Relaxed structures: ZrTa3Ga2

In ZrTa3Ga2, every Ga atom was replaced by Al, Zn or Ge. Each began in the structure of ZrTa3Ga2, and the atoms and the lattice relaxed within its symmetry.

ZrTa3Ga2 (Fmm2), relaxed in SOGGA (VASP):
{"group": "Fmm2", "cell": {"a": 5.131, "b": 8.997, "c": 8.877}, "sites": [["Ga", "8b", 0.25, 0.25, 0.4024], ["Ta", "4a", 0, 0, 0.3141], ["Ta", "8c", 0, 0.1545, 0.6539], ["Zr", "4a", 0, 0, 0.0013]]}

ZrTa3Ga2 (Fmm2), relaxed in r2SCAN+SOC (our DFT code):
{"group": "Fmm2", "cell": {"a": 5.163, "b": 9.071, "c": 8.952}, "sites": [["Ga", "8b", 0.25, 0.25, 0.4023], ["Ta", "4a", 0, 0, 0.3142], ["Ta", "8c", 0, 0.1547, 0.6541], ["Zr", "4a", 0, 0, 0.0012]]}

ZrTa3Ga2 (Fmm2), relaxed in HISS (our DFT code):
{"group": "Fmm2", "cell": {"a": 5.135, "b": 9.058, "c": 8.959}, "sites": [["Ga", "8b", 0.25, 0.25, 0.4028], ["Ta", "4a", 0, 0, 0.3132], ["Ta", "8c", 0, 0.155, 0.6547], ["Zr", "4a", 0, 0, 0.9998]]}

ZrTa3Al2 (Fmm2), relaxed in r2SCAN+SOC (our DFT code):
{"group": "Fmm2", "cell": {"a": 5.178, "b": 9.177, "c": 9.026}, "sites": [["Al", "8b", 0.25, 0.25, 0.4017], ["Ta", "4a", 0, 0, 0.3142], ["Ta", "8c", 0, 0.1544, 0.6534], ["Zr", "4a", 0, 0, 0.0035]]}

ZrTa3Al2 (Fmm2), relaxed in HSE06 (our DFT code):
{"group": "Fmm2", "cell": {"a": 5.173, "b": 9.171, "c": 9.023}, "sites": [["Al", "8b", 0.25, 0.25, 0.4021], ["Ta", "4a", 0, 0, 0.3137], ["Ta", "8c", 0, 0.1543, 0.6538], ["Zr", "4a", 0, 0, 0.0025]]}

ZrTa3Al2 (Fmm2), relaxed in HISS (our DFT code):
{"group": "Fmm2", "cell": {"a": 5.154, "b": 9.149, "c": 9.024}, "sites": [["Al", "8b", 0.25, 0.25, 0.4025], ["Ta", "4a", 0, 0, 0.3124], ["Ta", "8c", 0, 0.1551, 0.6544], ["Zr", "4a", 0, 0, 0.0018]]}

ZrTa3Zn2 (Fmm2), relaxed in r2SCAN+SOC (our DFT code):
{"group": "Fmm2", "cell": {"a": 5.048, "b": 9.071, "c": 9.03}, "sites": [["Ta", "4a", 0, 0, 0.3082], ["Ta", "8c", 0, 0.1538, 0.6559], ["Zn", "8b", 0.25, 0.25, 0.403], ["Zr", "4a", 0, 0, 0.0021]]}

ZrTa3Zn2 (Fmm2), relaxed in HSE06 (our DFT code):
{"group": "Fmm2", "cell": {"a": 5.025, "b": 9.113, "c": 9.114}, "sites": [["Ta", "4a", 0, 0, 0.6969], ["Ta", "8c", 0, 0.1534, 0.3418], ["Zn", "8b", 0.25, 0.25, 0.0956], ["Zr", "4a", 0, 0, 0.0003]]}

ZrTa3Zn2 (Fmm2), relaxed in HISS (our DFT code):
{"group": "Fmm2", "cell": {"a": 5.006, "b": 9.1, "c": 9.119}, "sites": [["Ta", "4a", 0, 0, 0.6976], ["Ta", "8c", 0, 0.154, 0.3414], ["Zn", "8b", 0.25, 0.25, 0.0954], ["Zr", "4a", 0, 0, 0.001]]}

ZrTa3Ge2 (Fmm2), relaxed in SOGGA (VASP):
{"group": "Fmm2", "cell": {"a": 5.221, "b": 8.896, "c": 8.794}, "sites": [["Ge", "8b", 0.25, 0.25, 0.4027], ["Ta", "4a", 0, 0, 0.318], ["Ta", "8c", 0, 0.1577, 0.6537], ["Zr", "4a", 0, 0, 0.9972]]}

ZrTa3Ge2 (Fmm2), relaxed in r2SCAN+SOC (our DFT code):
{"group": "Fmm2", "cell": {"a": 5.261, "b": 8.968, "c": 8.865}, "sites": [["Ge", "8b", 0.25, 0.25, 0.4025], ["Ta", "4a", 0, 0, 0.3183], ["Ta", "8c", 0, 0.1576, 0.6537], ["Zr", "4a", 0, 0, 0.9973]]}

ZrTa3Ge2 (Fmm2), relaxed in HSE06 (our DFT code):
{"group": "Fmm2", "cell": {"a": 5.244, "b": 8.964, "c": 8.867}, "sites": [["Ge", "8b", 0.25, 0.25, 0.4028], ["Ta", "4a", 0, 0, 0.3183], ["Ta", "8c", 0, 0.1579, 0.6538], ["Zr", "4a", 0, 0, 0.9966]]}

ZrTa3Ge2 (Fmm2), relaxed in HISS (our DFT code):
{"group": "Fmm2", "cell": {"a": 5.218, "b": 8.941, "c": 8.854}, "sites": [["Ge", "8b", 0.25, 0.25, 0.4028], ["Ta", "4a", 0, 0, 0.3183], ["Ta", "8c", 0, 0.1583, 0.6539], ["Zr", "4a", 0, 0, 0.9963]]}

ZrTa3Al2 (Fmm2), held on the lattice of ZrTa3Ga2, relaxed in PBEsol (our DFT code):
{"group": "Fmm2", "cell": {"a": 5.144, "b": 9.009, "c": 8.885}, "sites": [["Al", "8b", 0.25, 0.25, 0.4017], ["Ta", "4a", 0, 0, 0.314], ["Ta", "8c", 0, 0.1539, 0.6531], ["Zr", "4a", 0, 0, 0.0044]]}

ZrTa3Al2 (Fmm2), held on the lattice of ZrTa3Ga2, relaxed in r2SCAN+SOC (our DFT code):
{"group": "Fmm2", "cell": {"a": 5.163, "b": 9.071, "c": 8.952}, "sites": [["Al", "8b", 0.25, 0.25, 0.4017], ["Ta", "4a", 0, 0, 0.3138], ["Ta", "8c", 0, 0.1547, 0.6534], ["Zr", "4a", 0, 0, 0.004]]}

ZrTa3Al2 (Fmm2), held on the lattice of ZrTa3Ga2, relaxed in HSE06 (our DFT code):
{"group": "Fmm2", "cell": {"a": 5.157, "b": 9.082, "c": 8.97}, "sites": [["Al", "8b", 0.25, 0.25, 0.4022], ["Ta", "4a", 0, 0, 0.313], ["Ta", "8c", 0, 0.1548, 0.6538], ["Zr", "4a", 0, 0, 0.0029]]}

ZrTa3Al2 (Fmm2), held on the lattice of ZrTa3Ga2, relaxed in HISS (our DFT code):
{"group": "Fmm2", "cell": {"a": 5.136, "b": 9.056, "c": 8.958}, "sites": [["Al", "8b", 0.25, 0.25, 0.4025], ["Ta", "4a", 0, 0, 0.3119], ["Ta", "8c", 0, 0.1554, 0.6544], ["Zr", "4a", 0, 0, 0.0023]]}
